Relaxed structures: SrMgAl3

In SrMgAl3, every Al atom was replaced by Si, Zn or In. Each began in the structure of SrMgAl3, and the atoms and the lattice relaxed within its symmetry.

SrMgAl3 (I-4m2), relaxed in BEEF-vdW (VASP):
{"group": "I-4m2", "cell": {"a": 4.475, "c": 11.792}, "sites": [["Al", "2c", 0, 0.5, 0.25], ["Al", "4e", 0, 0, 0.3891], ["Mg", "2d", 0, 0.5, 0.75], ["Sr", "2a", 0, 0, 0]]}

SrMgSi3 (I-4m2), relaxed in PBEsol (our DFT code):
{"group": "I-4m2", "cell": {"a": 4.382, "c": 10.674}, "sites": [["Mg", "2d", 0, 0.5, 0.75], ["Si", "2c", 0, 0.5, 0.25], ["Si", "4e", 0, 0, 0.3837], ["Sr", "2a", 0, 0, 0]]}

SrMgSi3 (I-4m2), relaxed in BEEF-vdW (VASP):
{"group": "I-4m2", "cell": {"a": 4.521, "c": 10.366}, "sites": [["Mg", "2d", 0, 0.5, 0.75], ["Si", "2c", 0, 0.5, 0.25], ["Si", "4e", 0, 0, 0.3795], ["Sr", "2a", 0, 0, 0]]}

SrMgZn3 (I-4m2), relaxed in PBEsol (our DFT code):
{"group": "I-4m2", "cell": {"a": 4.262, "c": 11.679}, "sites": [["Mg", "2d", 0, 0.5, 0.75], ["Sr", "2a", 0, 0, 0], ["Zn", "2c", 0, 0.5, 0.25], ["Zn", "4e", 0, 0, 0.3911]]}

SrMgZn3 (I-4m2), relaxed in BEEF-vdW (VASP):
{"group": "I-4m2", "cell": {"a": 4.37, "c": 12.059}, "sites": [["Mg", "2d", 0, 0.5, 0.75], ["Sr", "2a", 0, 0, 0], ["Zn", "2c", 0, 0.5, 0.25], ["Zn", "4e", 0, 0, 0.3911]]}

SrMgIn3 (I-4m2), relaxed in BEEF-vdW (VASP):
{"group": "I-4m2", "cell": {"a": 4.777, "c": 12.97}, "sites": [["In", "2c", 0, 0.5, 0.25], ["In", "4e", 0, 0, 0.3892], ["Mg", "2d", 0, 0.5, 0.75], ["Sr", "2a", 0, 0, 0]]}

SrMgSi3 (I-4m2), held on the lattice of SrMgAl3, relaxed in r2SCAN (our DFT code):
{"group": "I-4m2", "cell": {"a": 4.475, "c": 11.777}, "sites": [["Mg", "2d", 0, 0.5, 0.75], ["Si", "2c", 0, 0.5, 0.25], ["Si", "4e", 0, 0, 0.3802], ["Sr", "2a", 0, 0, 0]]}

SrMgSi3 (I-4m2), held on the lattice of SrMgAl3, relaxed in PBEsol (our DFT code):
{"group": "I-4m2", "cell": {"a": 4.437, "c": 11.719}, "sites": [["Mg", "2d", 0, 0.5, 0.75], ["Si", "2c", 0, 0.5, 0.25], ["Si", "4e", 0, 0, 0.3847], ["Sr", "2a", 0, 0, 0]]}

SrMgSi3 (I-4m2), held on the lattice of SrMgAl3, relaxed in BEEF-vdW (VASP):
{"group": "I-4m2", "cell": {"a": 4.475, "c": 11.792}, "sites": [["Mg", "2d", 0, 0.5, 0.75], ["Si", "2c", 0, 0.5, 0.25], ["Si", "4e", 0, 0, 0.3818], ["Sr", "2a", 0, 0, 0]]}
